Crystal record: AgCuGa (P-6m2)

The starting structure is a calculated one from the Alexandria database (agm001265027).

Method
We optimised the atoms and lattice with plane-wave r2SCAN in our DFT code, keeping the symmetry. For comparison we relaxed it with the hybrid HSE06 (our DFT code) and PBEsol (our DFT code).

Computing times, on virtual CPUs of a shared AMD EPYC server
Method | k-points | One run
r2SCAN (our DFT code) | 10×10×14 | 35 s on 1 CPU
r2SCAN (GPAW) | 10×10×14 | not given
PBEsol (our DFT code) | 10×10×14 | 25 s on 1 CPU
r2SCAN-L (VASP) | 10×10×14 | not given
r2SCAN+D3(BJ) (our DFT code) | 10×10×14 | 20 s on 1 CPU
HSE06 (our DFT code) | 8×8×11 | 50 s on 2 CPUs
RPA@r2SCAN (VASP) | n/a | not given
One run is the wall time to compute the 3-atom cell from scratch, at fixed geometry with those k-points, plus any analysis of its bands, orbitals and charges, which differs between methods. The RPA's time for a cell covers about twenty starts of its program, on the primitive cell and several k-meshes, which count as one run.

HSE06 tends to make a metal's bands too wide and its moments too large, so a GGA is often nearer to measurement. The density of states is a broadened average over interpolated bands, and can be 20% or more from the value at the Fermi level itself.

Properties
Property | r2SCAN | HSE06 | PBEsol
Formation energy (eV/atom) | 0.025 | −0.032 | −0.026
Volume per atom (Å³) | 14.82 | 15.24 | 14.51
Bulk modulus (GPa) | n/a | 95 | 119
Density of states at E_F (states/eV per atom) | 0.26 | 0.22 | 0.27
Shear modulus (GPa) | n/a | 35 | 38
Debye temperature from elasticity (K) | n/a | 271 | 281

It has no band gap in r2SCAN. It has none in HSE06 either. The machine-learned potential SevenNet-0 disagrees on the Debye temperature from elasticity, giving 163 K.

Stability
At 0 K, PBEsol finds no imaginary vibration at the zone centre, though the machine-learned potential SevenNet-0 finds a vibration that is very soft or unstable. In r2SCAN it is unstable against its elements. The RPA's numerical error is about 5 meV per atom in a crystal with a clear gap and 15 in one without, or at times three times that, so it doesn't resolve smaller differences. In RPA@r2SCAN (VASP), at the r2SCAN geometry, this crystal's formation energy from the elements is −0.019 eV/atom.

Structure
data_AgCuGa
_symmetry_space_group_name_H-M 'P-6m2'
_symmetry_Int_Tables_number 187
_cell_length_a 4.277
_cell_length_b 4.277
_cell_length_c 2.807
_cell_angle_alpha 90
_cell_angle_beta 90
_cell_angle_gamma 120
loop_
_atom_site_label
_atom_site_fract_x
_atom_site_fract_y
_atom_site_fract_z
Cu1 0 0 0
Ga1 0.6667 0.3333 0
Ag1 0.3333 0.6667 0.5